Relaxed structures: Sc3GaO6

Hydrostatic pressure was applied to Sc3GaO6. The atoms and the lattice relaxed at each pressure.

Sc3GaO6 (R3), at 5 GPa, relaxed in PBEsol:
{"group": "R3", "cell": {"a": 5.23, "c": 14.473}, "sites": [["Ga", "3a", 0, 0, 0.3033], ["O", "9b", 0.03, 0.3574, 0.2599], ["O", "9b", 0.0436, 0.6893, 0.0734], ["Sc", "3a", 0, 0, 0.499], ["Sc", "3a", 0, 0, 0.7019], ["Sc", "3a", 0, 0, 0.9959]]}

Sc3GaO6 (R3), at 10 GPa, relaxed in PBEsol:
{"group": "R3", "cell": {"a": 5.196, "c": 14.264}, "sites": [["Ga", "3a", 0, 0, 0.3025], ["O", "9b", 0.029, 0.3568, 0.2592], ["O", "9b", 0.0433, 0.6907, 0.074], ["Sc", "3a", 0, 0, 0.4992], ["Sc", "3a", 0, 0, 0.7034], ["Sc", "3a", 0, 0, 0.9953]]}

Sc3GaO6 (R3), at 20 GPa, relaxed in PBEsol:
{"group": "R3", "cell": {"a": 5.14, "c": 13.895}, "sites": [["Ga", "3a", 0, 0, 0.3011], ["O", "9b", 0.0272, 0.3555, 0.2579], ["O", "9b", 0.0428, 0.6933, 0.0751], ["Sc", "3a", 0, 0, 0.4995], ["Sc", "3a", 0, 0, 0.7062], ["Sc", "3a", 0, 0, 0.9942]]}
